Relaxed structures: AgAl

In AgAl, every Al atom was replaced by Li or Ti. Each began in the structure of AgAl, and the atoms and the lattice relaxed within its symmetry.

AgAl (I41/amd), relaxed in optB88-vdW (VASP):
{"group": "I4_1/amd", "origin": 2, "cell": {"a": 4.05, "c": 8.31}, "sites": [["Ag", "4a", 0, 0.25, 0.875], ["Al", "4b", 0, 0.25, 0.375]]}

AgLi (I41/amd), relaxed in PBEsol (our DFT code):
{"group": "I4_1/amd", "origin": 2, "cell": {"a": 3.915, "c": 8.111}, "sites": [["Ag", "4a", 0, 0.25, 0.875], ["Li", "4b", 0, 0.25, 0.375]]}

AgLi (I41/amd), relaxed in optB88-vdW (VASP):
{"group": "I4_1/amd", "origin": 2, "cell": {"a": 3.939, "c": 8.327}, "sites": [["Ag", "4a", 0, 0.25, 0.875], ["Li", "4b", 0, 0.25, 0.375]]}

AgTi (I41/amd), spin-polarized, relaxed in optB88-vdW (VASP):
{"group": "I4_1/amd", "origin": 2, "cell": {"a": 4.138, "c": 8.065}, "sites": [["Ag", "4a", 0, 0.25, 0.875], ["Ti", "4b", 0, 0.25, 0.375]]}

AgLi (I41/amd), held on the lattice of AgAl, relaxed in optB88-vdW (VASP):
{"group": "I4_1/amd", "origin": 2, "cell": {"a": 4.05, "c": 8.31}, "sites": [["Ag", "4a", 0, 0.25, 0.875], ["Li", "4b", 0, 0.25, 0.375]]}

AgLi (I41/amd), held on the lattice of AgAl, relaxed in r2SCAN (our DFT code):
{"group": "I4_1/amd", "origin": 2, "cell": {"a": 4.004, "c": 8.239}, "sites": [["Ag", "4a", 0, 0.25, 0.875], ["Li", "4b", 0, 0.25, 0.375]]}
